Relaxed structures: NbMoN2Br2

In NbMoN2Br2, every Mo atom was replaced by Ti, Ru or W. Each began in the structure of NbMoN2Br2, and the atoms and the lattice relaxed within its symmetry.

NbMoN2Br2 (P-6m2), unstable to distortion according to a learned potential, relaxed in PBEsol (VASP):
{"group": "P-6m2", "cell": {"a": 3.131, "c": 10.87}, "sites": [["Br", "2g", 0, 0, 0.3269], ["Mo", "1d", "1/3", "2/3", 0.5], ["N", "2h", "1/3", "2/3", 0.0999], ["Nb", "1a", 0, 0, 0]]}
